Computed properties of Ti2CAs (P63/mmc)

The starting structure is a calculated one, made by putting other elements into a structure from the Materials Project or the Crystallography Open Database and relaxing it with the learned potential PET-OMat.

Method
We optimised the atoms and lattice with plane-wave r2SCAN in our DFT code, keeping the symmetry. For comparison we relaxed it with the hybrid HSE06 (our DFT code) and PBEsol (our DFT code).

Computing times, on virtual CPUs of a shared AMD EPYC server
Method | k-points | One run
r2SCAN (our DFT code) | 14×14×3 | 41 s on 1 CPU
PBEsol (our DFT code) | 14×14×3 | 18 s on 1 CPU
LAK (VASP) | 14×14×3 | not given
HSE06 (our DFT code) | 11×11×3 | 49 s on 4 CPUs
HISS (our DFT code) | 11×11×3 | 64 s on 4 CPUs
One run is the wall time to compute the 8-atom cell from scratch, at fixed geometry with those k-points, plus any analysis of its bands, orbitals and charges, which differs between methods.

The formation energy's elemental references include diamond-cubic C. The resistivity is only the part that phonons cause in a perfect, ordered crystal, by the Boltzmann equation with harmonic phonons and no thermal expansion. In tests, half of 74 compounds measured 1.1 to 2 times r2SCAN's value, or 1.2 to 2.1 times PBEsol's, in part from their defects. A quarter measured more, carbides often several times as much, and a few about a third less than was computed. The mean over directions is the inverse of the mean conductivity, and is near a polycrystal's value. HSE06 tends to make a metal's bands too wide and its moments too large, so a GGA is often nearer to measurement. The density of states is a broadened average over interpolated bands, and can be 20% or more from the value at the Fermi level itself.

Properties
Property | r2SCAN | HSE06 | PBEsol
Formation energy (eV/atom) | −1.050 | −1.042 | −0.991
Volume per atom (Å³) | 13.26 | 13.01 | 12.91
Resistivity from phonons at 300 K (mean over directions), in μΩ cm | 42.0 | n/a | 26.8
Bulk modulus (GPa) | n/a | n/a | 182
Density of states at E_F (states/eV per atom) | 0.62 | 0.51 | 0.58

It has no band gap in r2SCAN, and the states at the Fermi level are mainly Ti d. It has none in HSE06 or HISS either. The machine-learned potential SevenNet-l3i5 disagrees on the bulk modulus, giving 136 GPa.

Stability
At 0 K, r2SCAN finds no imaginary vibration in a supercell of 400 atoms.

Structure
The crystal is hexagonal, P63/mmc (No. 194), with a = 3.202 Å, c = 11.941 Å. Its sites are C 2a (0, 0, 0); Ti 4f (2/3, 1/3, 0.0951); As 2c (1/3, 2/3, 1/4).